Monoclinic TiSCl from first principles

TiSCl was built from VSCl (C2/m) by replacing V by Ti.

Method
VASP relaxed the cell in rev-vdW-DF2, with PBE PAW potentials (S, Cl, Ti_sv), a 500 eV cutoff, Gaussian smearing of 0.1 eV. A copy was also relaxed with r2SCAN+rVV10 (VASP).

Computing times, on virtual CPUs of a shared AMD EPYC server
Method | k-points | One run
rev-vdW-DF2 (VASP) | 12×7×12 | not given
r2SCAN+rVV10 (VASP) | 12×7×12 | not given
MVS (VASP) | 12×7×12 | not given
HSE06 (VASP) | 7×4×7 | not given
PBEsol+DMFT (w2dynamics) | 10×6×10 | 7.1 min on 8 CPUs
One run is the wall time to compute the 6-atom cell from scratch, at fixed geometry with those k-points, plus any analysis of its bands, orbitals and charges, which differs between methods. DMFT's k-points and times are for primitive cells, which can have fewer atoms, and one run covers its bands and all the iterations of its loop.

The formation energy's elemental references include the S8 molecule.

Structure
The crystal is monoclinic (C2/m). Its primitive cell in extended XYZ format, in Å:
6
Lattice="3.37 0 0 0 6.0304 -0.0601 -1.685 -0.8116 5.9172" pbc="T T T"
S 0 3.13 4.44
S 1.685 2.088 1.417
Cl 0 5.126 1.548
Cl 1.685 0.093 4.309
Ti 0 1.34 2.894
Ti 1.685 3.878 2.964

Ti has 3 Cl at 2.53 to 2.59 and 3 S at 2.36 to 2.37 Å.

Stability
At 0 K, r2SCAN+rVV10 finds no imaginary vibration at the zone centre.

Properties
Property | rev-vdW-DF2 | r2SCAN+rVV10
Formation energy (eV/atom) | −1.648 | −1.765
Volume per atom (Å³) | 20.01 | 20.24
Bulk modulus (GPa) | n/a | 34
Shear modulus (GPa) | n/a | 19
Highest TO phonon at Γ (cm⁻¹) | n/a | 423

It has no band gap in rev-vdW-DF2. Dynamical mean-field theory (PBEsol+DMFT in w2dynamics; U = 4.6 eV and J = 0.57 eV on Ti d; a static U of 4 eV on Cl p and 3 eV on S p) describes the paramagnet at 600 K. Such results depend on U and J, and some true Mott insulators stay metals. The paramagnet is a Fermi liquid. It has a mass enhancement of 1.5 and no large unscreened d moment.